Relaxed structures: Sc2GeO4

Hydrostatic pressure was applied to Sc2GeO4. The atoms and the lattice relaxed at each pressure.

Sc2GeO4 (Fd-3m), relaxed in HSE06 (VASP):
{"group": "Fd-3m", "origin": 2, "cell": {"a": 9.034}, "sites": [["Ge", "8b", 0.125, 0.125, 0.625], ["O", "32e", 0.0152, 0.0152, 0.2348], ["Sc", "16c", 0, 0, 0]]}

Sc2GeO4 (Fd-3m), relaxed in BEEF-vdW (VASP):
{"group": "Fd-3m", "origin": 2, "cell": {"a": 9.127}, "sites": [["Ge", "8b", 0.125, 0.125, 0.625], ["O", "32e", 0.0154, 0.0154, 0.2346], ["Sc", "16c", 0, 0, 0]]}

Sc2GeO4 (Fd-3m), at 4 GPa, relaxed in HSE06 (VASP):
{"group": "Fd-3m", "origin": 2, "cell": {"a": 8.955}, "sites": [["Ge", "8b", 0.125, 0.125, 0.625], ["O", "32e", 0.0148, 0.0148, 0.2352], ["Sc", "16c", 0, 0, 0]]}

Sc2GeO4 (Fd-3m), at 4 GPa, relaxed in PBEsol (Quantum ESPRESSO):
{"group": "Fd-3m", "origin": 2, "cell": {"a": 8.894}, "sites": [["Ge", "8b", 0.125, 0.125, 0.625], ["O", "32e", 0.0144, 0.0144, 0.2356], ["Sc", "16c", 0, 0, 0]]}

Sc2GeO4 (Fd-3m), at 4 GPa, relaxed in r2SCAN (VASP):
{"group": "Fd-3m", "origin": 2, "cell": {"a": 8.955}, "sites": [["Ge", "8b", 0.125, 0.125, 0.625], ["O", "32e", 0.0144, 0.0144, 0.2356], ["Sc", "16c", 0, 0, 0]]}

Sc2GeO4 (Fd-3m), at 4 GPa, relaxed in BEEF-vdW (VASP):
{"group": "Fd-3m", "origin": 2, "cell": {"a": 9.037}, "sites": [["Ge", "8b", 0.125, 0.125, 0.625], ["O", "32e", 0.0149, 0.0149, 0.2351], ["Sc", "16c", 0, 0, 0]]}

Sc2GeO4 (Fd-3m), at 8 GPa, relaxed in HSE06 (VASP):
{"group": "Fd-3m", "origin": 2, "cell": {"a": 8.883}, "sites": [["Ge", "8b", 0.125, 0.125, 0.625], ["O", "32e", 0.0143, 0.0143, 0.2357], ["Sc", "16c", 0, 0, 0]]}

Sc2GeO4 (Fd-3m), at 8 GPa, relaxed in PBEsol (Quantum ESPRESSO):
{"group": "Fd-3m", "origin": 2, "cell": {"a": 8.822}, "sites": [["Ge", "8b", 0.125, 0.125, 0.625], ["O", "32e", 0.014, 0.014, 0.236], ["Sc", "16c", 0, 0, 0]]}

Sc2GeO4 (Fd-3m), at 8 GPa, relaxed in r2SCAN (VASP):
{"group": "Fd-3m", "origin": 2, "cell": {"a": 8.883}, "sites": [["Ge", "8b", 0.125, 0.125, 0.625], ["O", "32e", 0.0139, 0.0139, 0.2361], ["Sc", "16c", 0, 0, 0]]}

Sc2GeO4 (Fd-3m), at 8 GPa, relaxed in BEEF-vdW (VASP):
{"group": "Fd-3m", "origin": 2, "cell": {"a": 8.957}, "sites": [["Ge", "8b", 0.125, 0.125, 0.625], ["O", "32e", 0.0144, 0.0144, 0.2356], ["Sc", "16c", 0, 0, 0]]}

Sc2GeO4 (Fd-3m), at 12 GPa, relaxed in HSE06 (VASP):
{"group": "Fd-3m", "origin": 2, "cell": {"a": 8.818}, "sites": [["Ge", "8b", 0.125, 0.125, 0.625], ["O", "32e", 0.014, 0.014, 0.236], ["Sc", "16c", 0, 0, 0]]}

Sc2GeO4 (Fd-3m), at 12 GPa, relaxed in PBEsol (Quantum ESPRESSO):
{"group": "Fd-3m", "origin": 2, "cell": {"a": 8.757}, "sites": [["Ge", "8b", 0.125, 0.125, 0.625], ["O", "32e", 0.0135, 0.0135, 0.2365], ["Sc", "16c", 0, 0, 0]]}

Sc2GeO4 (Fd-3m), at 12 GPa, relaxed in r2SCAN (VASP):
{"group": "Fd-3m", "origin": 2, "cell": {"a": 8.817}, "sites": [["Ge", "8b", 0.125, 0.125, 0.625], ["O", "32e", 0.0135, 0.0135, 0.2365], ["Sc", "16c", 0, 0, 0]]}

Sc2GeO4 (Fd-3m), at 12 GPa, relaxed in BEEF-vdW (VASP):
{"group": "Fd-3m", "origin": 2, "cell": {"a": 8.886}, "sites": [["Ge", "8b", 0.125, 0.125, 0.625], ["O", "32e", 0.014, 0.014, 0.236], ["Sc", "16c", 0, 0, 0]]}

Sc2GeO4 (Fd-3m), at 16 GPa, relaxed in HSE06 (VASP):
{"group": "Fd-3m", "origin": 2, "cell": {"a": 8.758}, "sites": [["Ge", "8b", 0.125, 0.125, 0.625], ["O", "32e", 0.0136, 0.0136, 0.2364], ["Sc", "16c", 0, 0, 0]]}

Sc2GeO4 (Fd-3m), at 16 GPa, relaxed in PBEsol (Quantum ESPRESSO):
{"group": "Fd-3m", "origin": 2, "cell": {"a": 8.696}, "sites": [["Ge", "8b", 0.125, 0.125, 0.625], ["O", "32e", 0.0131, 0.0131, 0.2369], ["Sc", "16c", 0, 0, 0]]}

Sc2GeO4 (Fd-3m), at 16 GPa, relaxed in r2SCAN (VASP):
{"group": "Fd-3m", "origin": 2, "cell": {"a": 8.757}, "sites": [["Ge", "8b", 0.125, 0.125, 0.625], ["O", "32e", 0.0131, 0.0131, 0.2369], ["Sc", "16c", 0, 0, 0]]}

Sc2GeO4 (Fd-3m), at 16 GPa, relaxed in BEEF-vdW (VASP):
{"group": "Fd-3m", "origin": 2, "cell": {"a": 8.82}, "sites": [["Ge", "8b", 0.125, 0.125, 0.625], ["O", "32e", 0.0135, 0.0135, 0.2365], ["Sc", "16c", 0, 0, 0]]}
